Relaxed structures: RuCuAl4

Biaxial strain was applied to RuCuAl4 in the (001) plane. Positive strain is tensile. The atoms and the rest of the lattice relaxed, so that the only stress is the imposed one.

RuCuAl4 (P4/mmm), -1% biaxial strain in the (001) plane, relaxed in r2SCAN (VASP):
{"group": "P4/mmm", "cell": {"a": 4.231, "c": 5.429}, "sites": [["Al", "4i", 0, 0.5, 0.2537], ["Cu", "1a", 0, 0, 0], ["Ru", "1b", 0, 0, 0.5]]}

RuCuAl4 (P4/mmm), -1% biaxial strain in the (001) plane, relaxed in PBEsol (VASP):
{"group": "P4/mmm", "cell": {"a": 4.224, "c": 5.423}, "sites": [["Al", "4i", 0, 0.5, 0.2533], ["Cu", "1a", 0, 0, 0], ["Ru", "1b", 0, 0, 0.5]]}

RuCuAl4 (P4/mmm), +1% biaxial strain in the (001) plane, relaxed in r2SCAN (VASP):
{"group": "P4/mmm", "cell": {"a": 4.316, "c": 5.379}, "sites": [["Al", "4i", 0, 0.5, 0.2545], ["Cu", "1a", 0, 0, 0], ["Ru", "1b", 0, 0, 0.5]]}

RuCuAl4 (P4/mmm), +1% biaxial strain in the (001) plane, relaxed in PBEsol (VASP):
{"group": "P4/mmm", "cell": {"a": 4.309, "c": 5.371}, "sites": [["Al", "4i", 0, 0.5, 0.2539], ["Cu", "1a", 0, 0, 0], ["Ru", "1b", 0, 0, 0.5]]}

RuCuAl4 (P4/mmm), +2% biaxial strain in the (001) plane, relaxed in r2SCAN (VASP):
{"group": "P4/mmm", "cell": {"a": 4.359, "c": 5.359}, "sites": [["Al", "4i", 0, 0.5, 0.2548], ["Cu", "1a", 0, 0, 0], ["Ru", "1b", 0, 0, 0.5]]}

RuCuAl4 (P4/mmm), +2% biaxial strain in the (001) plane, relaxed in PBEsol (VASP):
{"group": "P4/mmm", "cell": {"a": 4.352, "c": 5.35}, "sites": [["Al", "4i", 0, 0.5, 0.2542], ["Cu", "1a", 0, 0, 0], ["Ru", "1b", 0, 0, 0.5]]}

RuCuAl4 (P4/mmm), +2% biaxial strain in the (001) plane, other dimensions held, relaxed in r2SCAN (VASP):
{"group": "P4/mmm", "cell": {"a": 4.359, "c": 5.403}, "sites": [["Al", "4i", 0, 0.5, 0.2552], ["Cu", "1a", 0, 0, 0], ["Ru", "1b", 0, 0, 0.5]]}

RuCuAl4 (P4/mmm), +2% biaxial strain in the (001) plane, other dimensions held, relaxed in PBEsol (VASP):
{"group": "P4/mmm", "cell": {"a": 4.352, "c": 5.396}, "sites": [["Al", "4i", 0, 0.5, 0.2546], ["Cu", "1a", 0, 0, 0], ["Ru", "1b", 0, 0, 0.5]]}
